Relaxed structures: MnBi2Se2Te2

Sheets with different numbers of (0001) layers were taken from layered MnBi2Se2Te2, stacked as in the bulk. Indices refer to the conventional cell of the ordered crystal (R3m). Each sheet stands free in vacuum, and its atoms and in-plane lattice relaxed.

A sheet of MnBi2Se2Te2 (R3m), 1 layer, spin-polarized, relaxed in PBE+D3(BJ) (VASP):
7
Lattice="4.1459 0 0 -2.073 3.5905 0 0 0 23.4122" pbc="T T F"
Se 0 0 6.477
Bi 0 2.394 8.023
Te 2.073 1.197 10.221
Mn 0 0 11.8
Se 0 2.394 13.119
Bi 2.073 1.197 15.108
Te 0 0 16.936

A sheet of MnBi2Se2Te2 (R3m), 2 layers, spin-polarized, relaxed in PBE+D3(BJ) (VASP):
14
Lattice="4.1522 0 0 -2.0761 3.5959 0 0 0 36.4038" pbc="T T F"
Se 0 0 6.438
Bi 0 2.397 7.981
Te 2.076 1.199 10.176
Mn 0 0 11.753
Se 0 2.397 13.066
Bi 2.076 1.199 15.051
Te 0 0 16.877
Se 0 2.397 19.522
Bi 2.076 1.199 21.078
Te 0 0 23.263
Mn 0 2.397 24.842
Se 2.076 1.199 26.154
Bi 0 0 28.142
Te 0 2.397 29.967
